ZrCoSi2 (Pmn21)

This crystal was built from ZrNiSi2 (Pmn21; itself made from NiGe by substitution) by replacing Ni by Co.

PBEsol: plane-wave DFT (VASP), gave the structure
PET-OMat-S: machine-learned potential, relaxed for itself

Computing times, on virtual CPUs of a shared server
Method | k-points | One run
PBEsol (VASP) | 9×6×7 | 3 min on 1 CPU
r2SCAN+rVV10 (VASP) | 9×6×7 | 8.7 min on 2 CPUs
PET-OMat-S | n/a | under 1 s on 1 CPU
One run is the wall time to compute the 8-atom cell from scratch, at fixed geometry with those k-points, plus any analysis of its bands, orbitals and charges, which differs between methods.

The density of states is a broadened average over interpolated bands, and can be 20% or more from the value at the Fermi level itself. The properties listed below are for a state with no moment on Co.

The crystal is orthorhombic (Pmn21). Its primitive cell in extended XYZ format, in Å:
8
Lattice="3.8017 0 0 0 5.693 0 0 0 5.1392" pbc="T T T"
Si 1.901 1.442 4.403
Si 0 2.081 0.684
Si 1.901 3.612 3.254
Si 0 4.251 1.833
Co 0 2.3 3.323
Co 1.901 3.393 0.754
Zr 1.901 0.515 1.868
Zr 0 5.178 4.438

Formation energy (eV/atom): PBEsol gives −0.750, PET-OMat-S gives −0.641
Volume per atom (Å³): PBEsol gives 13.90, PET-OMat-S gives 14.27
Bulk modulus (GPa): PET-OMat-S gives 157
Density of states at E_F (states/eV per atom): PBEsol gives 0.44

It has no band gap in PBEsol, and the states at the Fermi level are mainly Co d and Zr d.

At 0 K, PET-OMat-S finds no imaginary vibration in a supercell of 64 atoms.